Relaxed structures: BiSbTe3

In a sheet of BiSbTe3, every Bi atom was replaced by Sc, Ga or In. Each began in the structure of BiSbTe3, and the atoms and the in-plane lattice relaxed within its symmetry.

A sheet of BiSbTe3, relaxed in PBEsol (VASP):
5
Lattice="4.2901 0 0 -2.1451 3.7154 0 0 0 20.4399" pbc="T T F"
Te 2.145 1.238 6.506
Bi 0 0 8.26
Te 0 2.477 10.324
Sb 2.145 1.238 12.265
Te 0 0 13.937

A sheet of BiSbTe3, relaxed in BLYP (SIESTA):
5
Lattice="4.5253 0 0 -2.2627 3.9191 0 0 0 20.4399" pbc="T T F"
Te 2.263 1.306 6.417
Bi 0 0 8.177
Te 0 2.613 10.308
Sb 2.263 1.306 12.349
Te 0 0 14.041

A sheet of ScSbTe3, relaxed in PBEsol (VASP):
5
Lattice="4.1692 0 0 -2.0846 3.6106 0 0 0 20.1555" pbc="T T F"
Te 2.085 1.204 6.67
Sc 0 0 8.15
Te 0 2.407 9.985
Sb 2.085 1.204 12.034
Te 0 0 13.732

A sheet of ScSbTe3, relaxed in PBE (GPAW):
5
Lattice="4.2375 0 0 -2.1188 3.6698 0 0 0 20.1555" pbc="T T F"
Te 2.119 1.223 6.649
Sc 0 0 8.123
Te 0 2.447 9.981
Sb 2.119 1.223 12.061
Te 0 0 13.756

A sheet of ScSbTe3, relaxed in r2SCAN (VASP):
5
Lattice="4.2359 0 0 -2.1179 3.6684 0 0 0 20.1555" pbc="T T F"
Te 2.118 1.223 6.653
Sc 0 0 8.123
Te 0 2.446 9.989
Sb 2.118 1.223 12.06
Te 0 0 13.744

A sheet of GaSbTe3, unstable to distortion according to a learned potential, relaxed in PBEsol (VASP):
5
Lattice="4.1077 0 0 -2.0539 3.5574 0 0 0 20.0047" pbc="T T F"
Te 2.054 1.186 6.702
Ga 0 0 8.052
Te 0 2.372 9.895
Sb 2.054 1.186 11.887
Te 0 0 13.653

A sheet of GaSbTe3, unstable to distortion according to a learned potential, relaxed in PBE (GPAW):
5
Lattice="4.1819 0 0 -2.091 3.6217 0 0 0 20.0047" pbc="T T F"
Te 2.091 1.207 6.674
Ga 0 0 8.028
Te 0 2.414 9.903
Sb 2.091 1.207 11.914
Te 0 0 13.671

A sheet of GaSbTe3, unstable to distortion according to a learned potential, relaxed in r2SCAN (VASP):
5
Lattice="4.1642 0 0 -2.0821 3.6063 0 0 0 20.0047" pbc="T T F"
Te 2.082 1.202 6.7
Ga 0 0 8.036
Te 0 2.404 9.896
Sb 2.082 1.202 11.905
Te 0 0 13.652

A sheet of InSbTe3, relaxed in PBEsol (VASP):
5
Lattice="4.2443 0 0 -2.1222 3.6757 0 0 0 20.2218" pbc="T T F"
Te 2.122 1.225 6.684
In 0 0 8.161
Te 0 2.45 10.101
Sb 2.122 1.225 12.05
Te 0 0 13.741

A sheet of InSbTe3, relaxed in r2SCAN (VASP):
5
Lattice="4.2941 0 0 -2.1471 3.7188 0 0 0 20.2218" pbc="T T F"
Te 2.147 1.24 6.668
In 0 0 8.132
Te 0 2.479 10.1
Sb 2.147 1.24 12.078
Te 0 0 13.76

A sheet of InSbTe3, relaxed in BLYP (SIESTA):
5
Lattice="4.4691 0 0 -2.2345 3.8703 0 0 0 20.2218" pbc="T T F"
Te 2.235 1.29 6.56
In 0 0 8.051
Te 0 2.58 10.11
Sb 2.235 1.29 12.154
Te 0 0 13.863

A sheet of InSbTe3, held on the lattice of BiSbTe3, relaxed in PBEsol (VASP):
5
Lattice="4.2902 0 0 -2.1451 3.7154 0 0 0 20.4399" pbc="T T F"
Te 2.145 1.238 6.836
In 0 0 8.29
Te 0 2.477 10.218
Sb 2.145 1.238 12.141
Te 0 0 13.807

A sheet of InSbTe3, held on the lattice of BiSbTe3, relaxed in PBE (GPAW):
5
Lattice="4.3628 0 0 -2.1814 3.7783 0 0 0 20.4399" pbc="T T F"
Te 2.181 1.259 6.801
In 0 0 8.255
Te 0 2.519 10.225
Sb 2.181 1.259 12.174
Te 0 0 13.836

A sheet of InSbTe3, held on the lattice of BiSbTe3, relaxed in r2SCAN (VASP):
5
Lattice="4.3466 0 0 -2.1733 3.7642 0 0 0 20.4399" pbc="T T F"
Te 2.173 1.255 6.821
In 0 0 8.261
Te 0 2.509 10.217
Sb 2.173 1.255 12.169
Te 0 0 13.823
